Relaxed structures: Y2IrGa

One point defect at a time was put into Y2IrGa: Y vacancy; Ir vacancy; N interstitial. The perfect cell has 32 atoms. Its lattice was held, and the atoms relaxed.

Y2IrGa (P4/mmm), relaxed in PBEsol:
{"group": "P4/mmm", "cell": {"a": 3.467, "c": 6.916}, "sites": [["Ga", "1d", 0.5, 0.5, 0.5], ["Ir", "1c", 0.5, 0.5, 0], ["Y", "2g", 0, 0, 0.2361]]}

Y2IrGa (P4/mmm), relaxed in r2SCAN:
{"group": "P4/mmm", "cell": {"a": 3.495, "c": 7.011}, "sites": [["Ga", "1d", 0.5, 0.5, 0.5], ["Ir", "1c", 0.5, 0.5, 0], ["Y", "2g", 0, 0, 0.2356]]}

A neutral Y vacancy in Y2IrGa (P4/mmm), 32-atom cell, relaxed in PBEsol:
{"group": "I4mm", "cell": {"a": 9.805, "c": 13.833}, "sites": [["Ga", "8d", 0, 0.2135, 0.2306], ["Ga", "8d", 0, 0.2136, 0.7771], ["Ir", "8d", 0, 0.2489, 0.5039], ["Ir", "8d", 0, 0.2826, 0.0037], ["Y", "2a", 0, 0, 0.0033], ["Y", "2a", 0, 0, 0.3884], ["Y", "2a", 0, 0, 0.6195], ["Y", "4b", 0, 0.5, 0.131], ["Y", "4b", 0, 0.5, 0.3766], ["Y", "8c", 0.2457, 0.2457, 0.3866], ["Y", "8c", 0.2458, 0.2458, 0.621]]}

A neutral Ir vacancy in Y2IrGa (P4/mmm), 32-atom cell, relaxed in PBEsol:
{"group": "I4/mmm", "cell": {"a": 9.805, "c": 13.833}, "sites": [["Ga", "4d", 0, 0.5, 0.25], ["Ga", "4e", 0, 0, 0.2465], ["Ga", "8f", 0.25, 0.25, 0.25], ["Ir", "2b", 0, 0, 0.5], ["Ir", "4c", 0, 0.5, 0], ["Ir", "8h", 0.2498, 0.2498, 0], ["Y", "16n", 0, 0.2494, 0.1171], ["Y", "16n", 0, 0.2506, 0.3818]]}

A neutral Ir vacancy in Y2IrGa (P4/mmm), 32-atom cell, relaxed in r2SCAN:
{"group": "I4/mmm", "cell": {"a": 9.887, "c": 14.021}, "sites": [["Ga", "4d", 0, 0.5, 0.25], ["Ga", "4e", 0, 0, 0.2445], ["Ga", "8f", 0.25, 0.25, 0.25], ["Ir", "2b", 0, 0, 0.5], ["Ir", "4c", 0, 0.5, 0], ["Ir", "8h", 0.2493, 0.2493, 0], ["Y", "16n", 0, 0.25, 0.3821], ["Y", "16n", 0, 0.25, 0.1168]]}

A neutral N interstitial in Y2IrGa (P4/mmm), 32-atom cell, relaxed in PBEsol:
{"group": "I4mm", "cell": {"a": 9.805, "c": 13.833}, "sites": [["Ga", "2a", 0, 0, 0.4808], ["Ga", "2a", 0, 0, 0.9859], ["Ga", "4b", 0, 0.5, 0.0122], ["Ga", "8c", 0.2491, 0.2491, 0.9988], ["Ir", "2a", 0, 0, 0.2833], ["Ir", "2a", 0, 0, 0.7603], ["Ir", "4b", 0, 0.5, 0.2361], ["Ir", "8c", 0.2454, 0.2454, 0.7485], ["N", "2a", 0, 0, 0.1348], ["Y", "8d", 0, 0.2404, 0.1312], ["Y", "8d", 0, 0.2451, 0.6298], ["Y", "8d", 0, 0.2551, 0.8668], ["Y", "8d", 0, 0.2575, 0.3675]]}

A neutral N interstitial in Y2IrGa (P4/mmm), 32-atom cell, relaxed in r2SCAN:
{"group": "I4mm", "cell": {"a": 9.887, "c": 14.021}, "sites": [["Ga", "2a", 0, 0, 0.0205], ["Ga", "2a", 0, 0, 0.5132], ["Ga", "4b", 0, 0.5, 0.49], ["Ga", "8c", 0.2487, 0.2487, 0.5023], ["Ir", "2a", 0, 0, 0.2182], ["Ir", "2a", 0, 0, 0.7436], ["Ir", "4b", 0, 0.5, 0.2632], ["Ir", "8c", 0.2456, 0.2456, 0.753], ["N", "2a", 0, 0, 0.367], ["Y", "8d", 0, 0.2405, 0.3693], ["Y", "8d", 0, 0.2454, 0.8713], ["Y", "8d", 0, 0.2541, 0.6349], ["Y", "8d", 0, 0.2573, 0.1337]]}
